Cs4Li4Se3S (Cm)

This crystal was built from CsCuSe (Cmcm) by replacing Cu by Li, then replacing 25% of the Se by S in an ordered pattern.

HSE06: hybrid DFT (VASP), gave the structure
r2SCAN: meta-GGA DFT (VASP), relaxed for itself
PET-MAD-S 1.6: machine-learned potential, relaxed for itself

Computing times, on virtual CPUs of a shared Intel Xeon server
Method | k-points | One run
HSE06 (VASP) | 2×2×2 | 5.4 min on 4 CPUs
r2SCAN (VASP) | 3×3×3 | 4.9 min on 2 CPUs
MGGAC (VASP) | 3×3×3 | 7.6 min on 1 CPU
PET-MAD-S 1.6 | n/a | under 1 s on 1 CPU
One run is the wall time to compute the 12-atom cell from scratch, at fixed geometry with those k-points, plus any analysis of its bands, orbitals and charges, which differs between methods. Semilocal runs correct the energies, forces and stresses of HSE06 (VASP) for a coarse k-mesh, and a single run's time leaves them out.

A machine-learned potential finds that this structure, once disturbed, distorts and gains at least 115 meV per atom. The formation energy's elemental references include the S8 molecule. The HSE06 k-mesh is coarse, which can put its gap about 0.05 eV off.

Band gap (eV): HSE06 gives 2.87, r2SCAN gives 2.44
Formation energy (eV/atom): HSE06 gives −1.144, r2SCAN gives −1.222, PET-MAD-S 1.6 gives −1.220
Volume per atom (Å³): HSE06 gives 38.32, r2SCAN gives 38.17, PET-MAD-S 1.6 gives 38.03
Harmonic-mean electron mass (m_e): r2SCAN gives 0.356
Harmonic-mean hole mass (m_e): r2SCAN gives 1.40

In HSE06 the gap is direct in this ordered cell; the valence edge is mainly Se p; the conduction edge is mainly Se s and Cs s.

At 0 K, PET-MAD-S 1.6 finds it unstable, with imaginary vibration at the zone centre (down to 73i cm⁻¹).

The crystal is monoclinic (Cm). Its primitive cell in POSCAR format:
Cs4Li4Se3S
1.0
5.3446 -0.007 5.368
-5.3446 0.007 5.368
2.6838 -8.017 0
Li S Se Cs
4 1 3 4
Direct
0.01 0.9947 0.9905
0.4927 0.5065 0.0023
0.2553 0.24 0.9905
0.7435 0.7573 0.0023
0.1827 0.0673 0.7684
0.6802 0.5698 0.7646
0.824 0.9361 0.2338
0.3139 0.426 0.2338
0.2911 0.9589 0.3372
0.7974 0.4526 0.3149
0.7071 0.048 0.6808
0.202 0.5429 0.6808